Relaxed structures: MoSeTe

Biaxial strain was applied to MoSeTe in the (0001) plane. Positive strain is tensile. The atoms and the rest of the lattice relaxed, so that the only stress is the imposed one.

MoSeTe (P3m1), relaxed in rev-vdW-DF2 (Quantum ESPRESSO):
{"group": "P3m1", "cell": {"a": 3.424, "c": 27.156}, "sites": [["Mo", "1b", "1/3", "2/3", 0.123], ["Mo", "1b", "1/3", "2/3", 0.6237], ["Mo", "1c", "2/3", "1/3", 0.3738], ["Mo", "1c", "2/3", "1/3", 0.873], ["Se", "1b", "1/3", "2/3", 0.3137], ["Se", "1b", "1/3", "2/3", 0.4341], ["Se", "1b", "1/3", "2/3", 0.8134], ["Se", "1c", "2/3", "1/3", 0.0634], ["Te", "1b", "1/3", "2/3", 0.9422], ["Te", "1c", "2/3", "1/3", 0.1922], ["Te", "1c", "2/3", "1/3", 0.555], ["Te", "1c", "2/3", "1/3", 0.6925]]}

MoSeTe (P3m1), -0.75% biaxial strain in the (0001) plane, relaxed in rev-vdW-DF2 (Quantum ESPRESSO):
{"group": "P3m1", "cell": {"a": 3.398, "c": 27.258}, "sites": [["Mo", "1b", "1/3", "2/3", 0.123], ["Mo", "1b", "1/3", "2/3", 0.6236], ["Mo", "1c", "2/3", "1/3", 0.3738], ["Mo", "1c", "2/3", "1/3", 0.873], ["Se", "1b", "1/3", "2/3", 0.3136], ["Se", "1b", "1/3", "2/3", 0.4342], ["Se", "1b", "1/3", "2/3", 0.8133], ["Se", "1c", "2/3", "1/3", 0.0633], ["Te", "1b", "1/3", "2/3", 0.9424], ["Te", "1c", "2/3", "1/3", 0.1924], ["Te", "1c", "2/3", "1/3", 0.5548], ["Te", "1c", "2/3", "1/3", 0.6926]]}

MoSeTe (P3m1), +0.75% biaxial strain in the (0001) plane, relaxed in rev-vdW-DF2 (Quantum ESPRESSO):
{"group": "P3m1", "cell": {"a": 3.449, "c": 27.046}, "sites": [["Mo", "1b", "1/3", "2/3", 0.1229], ["Mo", "1b", "1/3", "2/3", 0.6237], ["Mo", "1c", "2/3", "1/3", 0.3738], ["Mo", "1c", "2/3", "1/3", 0.8729], ["Se", "1b", "1/3", "2/3", 0.3138], ["Se", "1b", "1/3", "2/3", 0.4341], ["Se", "1b", "1/3", "2/3", 0.8135], ["Se", "1c", "2/3", "1/3", 0.0635], ["Te", "1b", "1/3", "2/3", 0.9421], ["Te", "1c", "2/3", "1/3", 0.1921], ["Te", "1c", "2/3", "1/3", 0.5552], ["Te", "1c", "2/3", "1/3", 0.6925]]}

MoSeTe (P3m1), +1.5% biaxial strain in the (0001) plane, relaxed in rev-vdW-DF2 (Quantum ESPRESSO):
{"group": "P3m1", "cell": {"a": 3.475, "c": 26.947}, "sites": [["Mo", "1b", "1/3", "2/3", 0.1229], ["Mo", "1b", "1/3", "2/3", 0.624], ["Mo", "1c", "2/3", "1/3", 0.3738], ["Mo", "1c", "2/3", "1/3", 0.8728], ["Se", "1b", "1/3", "2/3", 0.3139], ["Se", "1b", "1/3", "2/3", 0.434], ["Se", "1b", "1/3", "2/3", 0.8134], ["Se", "1c", "2/3", "1/3", 0.0635], ["Te", "1b", "1/3", "2/3", 0.9418], ["Te", "1c", "2/3", "1/3", 0.1919], ["Te", "1c", "2/3", "1/3", 0.5555], ["Te", "1c", "2/3", "1/3", 0.6925]]}

MoSeTe (P3m1), +1.5% biaxial strain in the (0001) plane, other dimensions held, relaxed in rev-vdW-DF2 (Quantum ESPRESSO):
{"group": "P3m1", "cell": {"a": 3.475, "c": 27.146}, "sites": [["Mo", "1b", "1/3", "2/3", 0.1228], ["Mo", "1b", "1/3", "2/3", 0.6239], ["Mo", "1c", "2/3", "1/3", 0.3738], ["Mo", "1c", "2/3", "1/3", 0.8729], ["Se", "1b", "1/3", "2/3", 0.3142], ["Se", "1b", "1/3", "2/3", 0.4336], ["Se", "1b", "1/3", "2/3", 0.814], ["Se", "1c", "2/3", "1/3", 0.0638], ["Te", "1b", "1/3", "2/3", 0.9415], ["Te", "1c", "2/3", "1/3", 0.1914], ["Te", "1c", "2/3", "1/3", 0.556], ["Te", "1c", "2/3", "1/3", 0.692]]}
